Relaxed structures: InGa4P2Sb3

One point defect at a time was put into InGa4P2Sb3: Ga vacancy (site 1 of 4); Sb vacancy (site 1 of 3); P interstitial. The perfect cell has 30 atoms. Its lattice was held, and the atoms relaxed.

A neutral Ga vacancy (site 1 of 4) in InGa4P2Sb3 (R3m), 30-atom cell, relaxed in PBEsol:
29
Lattice="0 -7.268 0 -6.2942 3.634 0 2.0981 -1.2113 -17.1445" pbc="T T T"
Sb -3.858 -2.226 -16.434
Sb -0.342 -2.225 -16.436
Sb -2.099 0.82 -16.434
In -4.184 -2.415 -13.604
In -0.008 -2.418 -13.607
In -2.099 1.197 -13.604
P 0.01 -7.263 -12.718
P -2.097 -3.645 -12.718
P -4.205 0.005 -12.71
Ga 0.011 -7.263 -10.369
Ga -2.097 -3.646 -10.369
Ga -4.205 0.005 -10.359
Sb -4.195 -4.842 -9.357
Sb -0.003 -4.848 -9.357
Sb -2.094 -1.214 -9.383
Ga -0.001 -4.845 -6.686
Ga -2.099 -1.211 -6.701
Ga -4.197 2.423 -6.686
P -4.196 -2.41 -6.009
P 0.007 -2.427 -6.009
P -2.109 1.205 -6.009
Ga 0.091 -2.475 -3.637
Ga -4.194 -2.315 -3.637
Ga -2.19 1.156 -3.637
Sb 0.001 -7.267 -2.684
Sb -2.098 -3.635 -2.684
Sb -4.198 0.001 -2.346
Ga -2.098 -3.634 -0.006
Ga 0 -0.001 -0.006

A neutral Ga vacancy (site 1 of 4) in InGa4P2Sb3 (R3m), 30-atom cell, relaxed in r2SCAN:
29
Lattice="0 -7.2969 0 -6.3193 3.6484 0 2.1064 -1.2161 -17.2055" pbc="T T T"
Sb -3.918 -2.262 -16.462
Sb -0.295 -2.262 -16.462
Sb -2.106 0.876 -16.462
In -4.205 -2.428 -13.623
In -0.004 -2.43 -13.625
In -2.106 1.208 -13.623
P 0.006 -7.294 -12.737
P -2.105 -3.655 -12.737
P -4.217 0.003 -12.733
Ga 0.008 -7.293 -10.387
Ga -2.106 -3.658 -10.387
Ga -4.22 0.004 -10.382
Sb -4.212 -4.863 -9.396
Sb -0.001 -4.866 -9.396
Sb -2.104 -1.218 -9.415
Ga 0 -4.863 -6.726
Ga -2.109 -1.215 -6.737
Ga -4.214 2.432 -6.726
P -4.213 -2.424 -6.038
P 0.004 -2.434 -6.039
P -2.114 1.213 -6.038
Ga 0.08 -2.479 -3.666
Ga -4.212 -2.337 -3.664
Ga -2.189 1.168 -3.664
Sb -2.107 -3.649 -2.714
Sb 0 0 -2.714
Sb -4.215 0.001 -2.439
Ga -2.105 -3.648 -0.036
Ga 0.001 -0.001 -0.036

A neutral Sb vacancy (site 1 of 3) in InGa4P2Sb3 (R3m), 30-atom cell, relaxed in PBEsol:
29
Lattice="0 -7.268 0 -6.2942 3.634 0 2.0981 -1.2113 -17.1445" pbc="T T T"
Sb -3.968 -2.283 -16.495
Sb -0.24 -2.284 -16.506
Sb -2.105 0.944 -16.495
In -4.155 -2.391 -13.6
In -0.045 -2.397 -13.608
In -2.105 1.159 -13.6
P 0.025 -7.251 -12.71
P -2.1 -3.664 -12.71
P -4.229 0.019 -12.69
Ga 0.012 -7.261 -10.329
Ga -2.098 -3.648 -10.329
Ga -4.208 0.007 -10.298
Sb -0.011 -4.852 -9.294
Sb -4.196 -4.832 -9.294
Sb -2.086 -1.218 -9.329
Ga 0.017 -4.842 -6.586
Ga -2.104 -1.208 -6.606
Ga -4.191 2.406 -6.586
P 0.052 -2.453 -5.851
P -4.188 -2.371 -5.86
P -2.139 1.179 -5.86
Ga 0.219 -2.549 -3.437
Ga -4.177 -2.151 -3.45
Ga -2.324 1.058 -3.45
Sb 0.014 -7.258 -2.635
Sb -2.1 -3.651 -2.635
Ga -4.211 0.009 -1.316
Ga -0.004 -7.263 -0.004
Ga -2.104 -3.633 -0.004

A neutral P interstitial in InGa4P2Sb3 (R3m), 30-atom cell, relaxed in PBEsol:
31
Lattice="0 -7.268 0 -6.2942 3.634 0 2.0981 -1.2113 -17.1445" pbc="T T T"
Sb -3.768 -2.249 -16.482
Sb -1.772 -5.975 -16.197
Sb 0.296 -2.285 -16.192
P 0.313 -7.153 -14.432
In -3.937 -2.341 -13.681
In -0.288 -2.871 -13.469
In -2.568 1.087 -13.476
P -0.687 -0.464 -12.607
P -2.348 -3.883 -12.506
P -4.473 -0.189 -12.512
Ga 0.01 -0.064 -10.378
Ga -2.115 -3.7 -10.185
Ga -4.194 -0.084 -10.193
Sb -0.001 -4.942 -9.339
Sb -2.059 -1.261 -9.323
Sb -4.229 2.361 -9.328
Ga 0.058 -4.894 -6.699
Ga -2.038 -1.249 -6.684
Ga -4.165 2.394 -6.684
P -2.031 -6.078 -6.082
P -4.133 -2.454 -6.032
P 0.055 -2.464 -6.03
Ga -1.962 -6.039 -3.748
Ga -4.09 -2.439 -3.679
Ga 0.094 -2.428 -3.677
Sb -4.039 0.023 -2.817
Sb 0.098 -7.27 -2.73
Sb -1.994 -3.647 -2.717
Ga -3.781 0.167 -0.236
Ga -5.961 -3.54 -0.104
Ga -1.787 -3.496 -0.094
